Relaxed structures: C30H10F6N2O4S2

Hydrostatic pressure was applied to C30H10F6N2O4S2. The atoms and the lattice relaxed at each pressure.

C30H10F6N2O4S2 (P21/c), relaxed in r2SCAN+D3(BJ) (our DFT code):
{"group": "P2_1/c", "cell": {"a": 18.222, "b": 4.8, "c": 13.432, "beta": 93.85}, "sites": [["C", "4e", 0.0062, 0.0025, 0.6072], ["C", "4e", 0.0423, 0.1716, 0.4468], ["C", "4e", 0.0492, 0.1765, 0.5521], ["C", "4e", 0.0935, 0.1169, 0.9068], ["C", "4e", 0.1052, 0.1152, 0.0806], ["C", "4e", 0.1319, 0.5063, 0.4965], ["C", "4e", 0.1975, 0.7478, 0.6072], ["C", "4e", 0.2509, 0.5537, 0.1493], ["C", "4e", 0.2647, 0.5217, 0.2524], ["C", "4e", 0.2895, 0.1125, 0.5845], ["C", "4e", 0.3158, 0.1713, 0.7897], ["C", "4e", 0.3405, 0.1961, 0.1218], ["C", "4e", 0.3545, 0.1644, 0.225], ["C", "4e", 0.4098, 0.5452, 0.7594], ["C", "4e", 0.4312, 0.5684, 0.873], ["F", "4e", 0.374, 0.6819, 0.9192], ["F", "4e", 0.4458, 0.1779, 0.4164], ["F", "4e", 0.4887, 0.7337, 0.89], ["H", "4e", 0.0107, 0.0013, 0.6879], ["H", "4e", 0.2354, 0.6459, 0.3042], ["H", "4e", 0.2784, 0.0858, 0.5051], ["H", "4e", 0.3257, 0.1902, 0.8695], ["H", "4e", 0.3708, 0.0681, 0.0724], ["N", "4e", 0.183, 0.7071, 0.5109], ["O", "4e", 0.0992, 0.0603, 0.8194], ["O", "4e", 0.438, 0.707, 0.7046], ["S", "4e", 0.1459, 0.5333, 0.6842]]}

C30H10F6N2O4S2 (P21/c), relaxed in rVV10 (our DFT code):
{"group": "P2_1/c", "cell": {"a": 18.282, "b": 4.793, "c": 13.306, "beta": 93.51}, "sites": [["C", "4e", 0.0054, 0.0062, 0.6087], ["C", "4e", 0.043, 0.1702, 0.4455], ["C", "4e", 0.0493, 0.1787, 0.5524], ["C", "4e", 0.0947, 0.119, 0.9044], ["C", "4e", 0.1054, 0.1115, 0.0805], ["C", "4e", 0.1326, 0.5081, 0.4947], ["C", "4e", 0.1981, 0.7446, 0.106], ["C", "4e", 0.2514, 0.5439, 0.1481], ["C", "4e", 0.2649, 0.5097, 0.2528], ["C", "4e", 0.2905, 0.1227, 0.5821], ["C", "4e", 0.3158, 0.186, 0.7902], ["C", "4e", 0.3413, 0.1832, 0.1194], ["C", "4e", 0.3548, 0.1486, 0.2243], ["C", "4e", 0.4094, 0.5648, 0.7588], ["C", "4e", 0.4305, 0.5902, 0.8743], ["F", "4e", 0.3721, 0.7036, 0.9221], ["F", "4e", 0.4458, 0.1594, 0.4191], ["F", "4e", 0.488, 0.7389, 0.3917], ["H", "4e", 0.0096, 0.0078, 0.6907], ["H", "4e", 0.2356, 0.6347, 0.3057], ["H", "4e", 0.2798, 0.0941, 0.5014], ["H", "4e", 0.3254, 0.2059, 0.8712], ["H", "4e", 0.3718, 0.0554, 0.0688], ["N", "4e", 0.1839, 0.7111, 0.5084], ["O", "4e", 0.1011, 0.0652, 0.8149], ["O", "4e", 0.4377, 0.729, 0.7027], ["S", "4e", 0.1456, 0.5409, 0.6856]]}

C30H10F6N2O4S2 (P21/c), relaxed in HSE06+D3(BJ) (our DFT code):
{"group": "P2_1/c", "cell": {"a": 18.831, "b": 4.797, "c": 13.482, "beta": 94.79}, "sites": [["C", "4e", 0.007, 0.005, 0.6065], ["C", "4e", 0.0408, 0.1684, 0.4468], ["C", "4e", 0.0483, 0.1756, 0.5514], ["C", "4e", 0.0908, 0.1237, 0.9068], ["C", "4e", 0.1033, 0.1174, 0.0796], ["C", "4e", 0.1289, 0.5, 0.4963], ["C", "4e", 0.1937, 0.7389, 0.6064], ["C", "4e", 0.2466, 0.564, 0.1485], ["C", "4e", 0.2597, 0.527, 0.251], ["C", "4e", 0.2852, 0.0927, 0.5841], ["C", "4e", 0.3107, 0.1608, 0.7882], ["C", "4e", 0.3359, 0.2201, 0.1214], ["C", "4e", 0.3496, 0.1845, 0.2239], ["C", "4e", 0.4054, 0.5187, 0.7578], ["C", "4e", 0.4289, 0.5378, 0.8707], ["F", "4e", 0.3763, 0.6551, 0.9182], ["F", "4e", 0.4421, 0.2112, 0.4114], ["F", "4e", 0.486, 0.6941, 0.8868], ["H", "4e", 0.0122, 0.006, 0.687], ["H", "4e", 0.2299, 0.6429, 0.3025], ["H", "4e", 0.2747, 0.0617, 0.5049], ["H", "4e", 0.3201, 0.1836, 0.8679], ["H", "4e", 0.3666, 0.0996, 0.0723], ["N", "4e", 0.1791, 0.6979, 0.5108], ["O", "4e", 0.0962, 0.0703, 0.8203], ["O", "4e", 0.433, 0.6743, 0.7029], ["S", "4e", 0.1442, 0.5306, 0.6825]]}

C30H10F6N2O4S2 (P21/c), at 2 GPa, relaxed in r2SCAN+D3(BJ) (our DFT code):
{"group": "P2_1/c", "cell": {"a": 17.225, "b": 4.764, "c": 12.887, "beta": 91.54}, "sites": [["C", "4e", 0.0041, 0.0018, 0.6114], ["C", "4e", 0.0448, 0.1752, 0.4446], ["C", "4e", 0.0501, 0.1799, 0.5539], ["C", "4e", 0.0978, 0.1075, 0.902], ["C", "4e", 0.1076, 0.1068, 0.0822], ["C", "4e", 0.1359, 0.5203, 0.4938], ["C", "4e", 0.2011, 0.7311, 0.1075], ["C", "4e", 0.255, 0.5271, 0.1504], ["C", "4e", 0.2694, 0.5026, 0.2572], ["C", "4e", 0.2934, 0.1527, 0.5826], ["C", "4e", 0.3202, 0.1992, 0.7951], ["C", "4e", 0.345, 0.15, 0.1204], ["C", "4e", 0.3589, 0.1234, 0.2275], ["C", "4e", 0.4131, 0.5964, 0.7633], ["C", "4e", 0.4276, 0.6298, 0.8819], ["F", "4e", 0.3611, 0.7209, 0.9257], ["F", "4e", 0.4469, 0.1091, 0.4298], ["F", "4e", 0.4817, 0.6795, 0.4019], ["H", "4e", 0.0069, 0.5013, 0.1952], ["H", "4e", 0.2413, 0.6408, 0.3112], ["H", "4e", 0.2807, 0.1322, 0.5007], ["H", "4e", 0.331, 0.2118, 0.8776], ["H", "4e", 0.3752, 0.0115, 0.0689], ["N", "4e", 0.1877, 0.7285, 0.5075], ["O", "4e", 0.1043, 0.0514, 0.8106], ["O", "4e", 0.444, 0.7382, 0.2065], ["S", "4e", 0.1475, 0.546, 0.6887]]}

C30H10F6N2O4S2 (P21/c), at 2 GPa, relaxed in rVV10 (our DFT code):
{"group": "P2_1/c", "cell": {"a": 17.329, "b": 4.776, "c": 12.896, "beta": 91.22}, "sites": [["C", "4e", 0.0038, 0.003, 0.6119], ["C", "4e", 0.0451, 0.175, 0.4438], ["C", "4e", 0.05, 0.1807, 0.5537], ["C", "4e", 0.0982, 0.1079, 0.9009], ["C", "4e", 0.1075, 0.1059, 0.0818], ["C", "4e", 0.136, 0.5208, 0.4927], ["C", "4e", 0.2012, 0.7288, 0.1066], ["C", "4e", 0.2551, 0.5249, 0.1495], ["C", "4e", 0.2692, 0.5006, 0.2569], ["C", "4e", 0.2938, 0.1555, 0.5815], ["C", "4e", 0.3199, 0.2016, 0.7949], ["C", "4e", 0.3455, 0.1472, 0.1194], ["C", "4e", 0.3591, 0.1203, 0.2271], ["C", "4e", 0.4131, 0.5999, 0.7628], ["C", "4e", 0.4278, 0.6322, 0.8821], ["F", "4e", 0.3608, 0.7271, 0.9273], ["F", "4e", 0.4465, 0.1107, 0.4305], ["F", "4e", 0.4829, 0.6767, 0.4025], ["H", "4e", 0.0066, 0.0013, 0.6963], ["H", "4e", 0.2411, 0.6398, 0.3113], ["H", "4e", 0.2815, 0.1355, 0.499], ["H", "4e", 0.3305, 0.2137, 0.8779], ["H", "4e", 0.3759, 0.0088, 0.0674], ["N", "4e", 0.188, 0.73, 0.506], ["O", "4e", 0.1051, 0.0524, 0.8084], ["O", "4e", 0.4439, 0.732, 0.2055], ["S", "4e", 0.1469, 0.5475, 0.6892]]}

C30H10F6N2O4S2 (P21/c), at 2 GPa, relaxed in HSE06+D3(BJ) (our DFT code):
{"group": "P2_1/c", "cell": {"a": 17.502, "b": 4.745, "c": 12.935, "beta": 92.51}, "sites": [["C", "4e", 0.0044, 0.0066, 0.6107], ["C", "4e", 0.0442, 0.1722, 0.4447], ["C", "4e", 0.0496, 0.1814, 0.5532], ["C", "4e", 0.0968, 0.1133, 0.9023], ["C", "4e", 0.1067, 0.1049, 0.0815], ["C", "4e", 0.1347, 0.5172, 0.4941], ["C", "4e", 0.1995, 0.7331, 0.1072], ["C", "4e", 0.2531, 0.5275, 0.1502], ["C", "4e", 0.2669, 0.0011, 0.7565], ["C", "4e", 0.2913, 0.1477, 0.583], ["C", "4e", 0.3172, 0.2028, 0.7944], ["C", "4e", 0.3424, 0.1544, 0.1209], ["C", "4e", 0.3558, 0.1241, 0.2274], ["C", "4e", 0.4105, 0.5947, 0.7628], ["C", "4e", 0.4275, 0.6269, 0.8806], ["F", "4e", 0.3644, 0.7213, 0.9257], ["F", "4e", 0.4466, 0.1145, 0.4261], ["F", "4e", 0.4822, 0.6881, 0.3992], ["H", "4e", 0.0075, 0.0077, 0.6942], ["H", "4e", 0.2385, 0.6337, 0.3103], ["H", "4e", 0.2792, 0.1233, 0.5011], ["H", "4e", 0.3275, 0.219, 0.8768], ["H", "4e", 0.3726, 0.0189, 0.0696], ["N", "4e", 0.1863, 0.7242, 0.5079], ["O", "4e", 0.1035, 0.0607, 0.8119], ["O", "4e", 0.4408, 0.7443, 0.206], ["S", "4e", 0.1467, 0.5505, 0.6872]]}

C30H10F6N2O4S2 (P21/c), at 4 GPa, relaxed in r2SCAN+D3(BJ) (our DFT code):
{"group": "P2_1/c", "cell": {"a": 16.779, "b": 4.733, "c": 12.631, "beta": 90.11}, "sites": [["C", "4e", 0.0033, 0.0006, 0.3864], ["C", "4e", 0.0458, 0.6784, 0.0569], ["C", "4e", 0.0505, 0.6808, 0.9456], ["C", "4e", 0.0995, 0.6015, 0.6009], ["C", "4e", 0.1087, 0.604, 0.4179], ["C", "4e", 0.1374, 0.0281, 0.0085], ["C", "4e", 0.2024, 0.2225, 0.3935], ["C", "4e", 0.2569, 0.0184, 0.3501], ["C", "4e", 0.2715, 0.0015, 0.2416], ["C", "4e", 0.2953, 0.6692, 0.9189], ["C", "4e", 0.3227, 0.7016, 0.7032], ["C", "4e", 0.3479, 0.6338, 0.3807], ["C", "4e", 0.3617, 0.6139, 0.2719], ["C", "4e", 0.4159, 0.1076, 0.7353], ["C", "4e", 0.4265, 0.1405, 0.6144], ["F", "4e", 0.3557, 0.2252, 0.5721], ["F", "4e", 0.446, 0.5974, 0.0648], ["F", "4e", 0.4795, 0.1617, 0.0923], ["H", "4e", 0.0053, 0.0059, 0.301], ["H", "4e", 0.2438, 0.1477, 0.1871], ["H", "4e", 0.2814, 0.6546, 0.0019], ["H", "4e", 0.3342, 0.7082, 0.6197], ["H", "4e", 0.3785, 0.0103, 0.9327], ["N", "4e", 0.1894, 0.2406, 0.9953], ["O", "4e", 0.1065, 0.5459, 0.6945], ["O", "4e", 0.4477, 0.2218, 0.2927], ["S", "4e", 0.1482, 0.0482, 0.8101]]}

C30H10F6N2O4S2 (P21/c), at 4 GPa, relaxed in rVV10 (Quantum ESPRESSO):
{"group": "P2_1/c", "cell": {"a": 16.827, "b": 4.751, "c": 12.658, "beta": 90.45}, "sites": [["C", "4e", 0.0029, 0.5007, 0.886], ["C", "4e", 0.0462, 0.6783, 0.0575], ["C", "4e", 0.0504, 0.6818, 0.9458], ["C", "4e", 0.0997, 0.6005, 0.6019], ["C", "4e", 0.1084, 0.6024, 0.4183], ["C", "4e", 0.1373, 0.0298, 0.0096], ["C", "4e", 0.2024, 0.2191, 0.3945], ["C", "4e", 0.2569, 0.0155, 0.3511], ["C", "4e", 0.2716, 0.5001, 0.7423], ["C", "4e", 0.2955, 0.6738, 0.92], ["C", "4e", 0.3227, 0.7034, 0.7035], ["C", "4e", 0.3482, 0.6294, 0.3815], ["C", "4e", 0.3621, 0.6105, 0.2724], ["C", "4e", 0.4161, 0.1113, 0.7357], ["C", "4e", 0.4264, 0.143, 0.6142], ["F", "4e", 0.3542, 0.2291, 0.5708], ["F", "4e", 0.4456, 0.5985, 0.0636], ["F", "4e", 0.4801, 0.1564, 0.0908], ["H", "4e", 0.0048, 0.0031, 0.2999], ["H", "4e", 0.244, 0.148, 0.1873], ["H", "4e", 0.2816, 0.6611, 0.0036], ["H", "4e", 0.3343, 0.7085, 0.6194], ["H", "4e", 0.3792, 0.0157, 0.934], ["N", "4e", 0.1895, 0.2434, 0.9968], ["O", "4e", 0.1071, 0.546, 0.6966], ["O", "4e", 0.4478, 0.2145, 0.2934], ["S", "4e", 0.1477, 0.0496, 0.8096]]}
